Relaxed structures: In2SbAs

In In2SbAs, one In atom in 16 was replaced by Mg, Al or Sn. All runs used one cell of 32 atoms, in which the atoms and the lattice relaxed.

Mg substituting for In in In2SbAs (P-4m2), 1 in 16, relaxed in PBEsol:
{"group": "Fmm2", "cell": {"a": 17.617, "b": 17.849, "c": 12.693}, "sites": [["As", "8c", 0, 0.1244, 0.8752], ["As", "8c", 0, 0.1265, 0.3769], ["As", "16e", 0.2492, 0.1242, 0.3765], ["In", "4a", 0, 0, 0.9908], ["In", "8b", 0.25, 0.25, 0.4893], ["In", "8c", 0, 0.2492, 0.9893], ["In", "8d", 0.2475, 0, 0.4953], ["In", "16e", 0.1235, 0.1264, 0.2585], ["In", "16e", 0.1261, 0.1229, 0.7579], ["Mg", "4a", 0, 0, 0.4797], ["Sb", "8d", 0.1188, 0, 0.6241], ["Sb", "8d", 0.125, 0, 0.1273], ["Sb", "16e", 0.1253, 0.249, 0.6258]]}

Al substituting for In in In2SbAs (P-4m2), 1 in 16, relaxed in PBEsol:
{"group": "Fmm2", "cell": {"a": 17.706, "b": 17.778, "c": 12.601}, "sites": [["Al", "4a", 0, 0, 0.5101], ["As", "8d", 0.1188, 0, 0.619], ["As", "8d", 0.1261, 0, 0.125], ["As", "16e", 0.1246, 0.2494, 0.1261], ["In", "4a", 0, 0, 0.0088], ["In", "8b", 0.25, 0.25, 0.0086], ["In", "8c", 0, 0.248, 0.5078], ["In", "8d", 0.248, 0, 0.5075], ["In", "16e", 0.1236, 0.124, 0.7391], ["In", "16e", 0.124, 0.1242, 0.2432], ["Sb", "8c", 0, 0.1188, 0.3814], ["Sb", "8c", 0, 0.1258, 0.8761], ["Sb", "16e", 0.249, 0.125, 0.8741]]}

Sn substituting for In in In2SbAs (P-4m2), 1 in 16, relaxed in PBEsol:
{"group": "Fmm2", "cell": {"a": 17.842, "b": 17.93, "c": 12.643}, "sites": [["As", "8d", 0.1246, 0, 0.6262], ["As", "8d", 0.1253, 0, 0.1243], ["As", "16e", 0.1255, 0.2492, 0.1259], ["In", "4a", 0, 0, 0.0077], ["In", "8b", 0.25, 0.25, 0.0077], ["In", "8c", 0, 0.249, 0.0115], ["In", "8d", 0.2499, 0, 0.5065], ["In", "16e", 0.124, 0.1265, 0.7416], ["In", "16e", 0.1263, 0.1238, 0.2408], ["Sb", "8c", 0, 0.1255, 0.8759], ["Sb", "8c", 0, 0.127, 0.3746], ["Sb", "16e", 0.2494, 0.125, 0.8748], ["Sn", "4a", 0, 0, 0.5064]]}
